Relaxed structures: BaAuCdGe2

In BaAuCdGe2, every Ba atom was replaced by Ca or Sr. Each began in the structure of BaAuCdGe2, and the atoms and the lattice relaxed within its symmetry.

CaAuCdGe2 (I-4m2), relaxed in PBEsol (VASP):
{"group": "I-4m2", "cell": {"a": 4.322, "c": 11.159}, "sites": [["Au", "2d", 0, 0.5, 0.75], ["Ca", "2a", 0, 0, 0], ["Cd", "2c", 0, 0.5, 0.25], ["Ge", "4e", 0, 0, 0.3912]]}

SrAuCdGe2 (I-4m2), relaxed in PBEsol (VASP):
{"group": "I-4m2", "cell": {"a": 4.44, "c": 11.03}, "sites": [["Au", "2d", 0, 0.5, 0.75], ["Cd", "2c", 0, 0.5, 0.25], ["Ge", "4e", 0, 0, 0.3876], ["Sr", "2a", 0, 0, 0]]}

CaAuCdGe2 (I-4m2), held on the lattice of BaAuCdGe2, relaxed in r2SCAN (VASP):
{"group": "I-4m2", "cell": {"a": 4.62, "c": 11.086}, "sites": [["Au", "2d", 0, 0.5, 0.75], ["Ca", "2a", 0, 0, 0], ["Cd", "2c", 0, 0.5, 0.25], ["Ge", "4e", 0, 0, 0.3876]]}

CaAuCdGe2 (I-4m2), held on the lattice of BaAuCdGe2, relaxed in PBEsol (VASP):
{"group": "I-4m2", "cell": {"a": 4.563, "c": 10.987}, "sites": [["Au", "2d", 0, 0.5, 0.75], ["Ca", "2a", 0, 0, 0], ["Cd", "2c", 0, 0.5, 0.25], ["Ge", "4e", 0, 0, 0.3866]]}
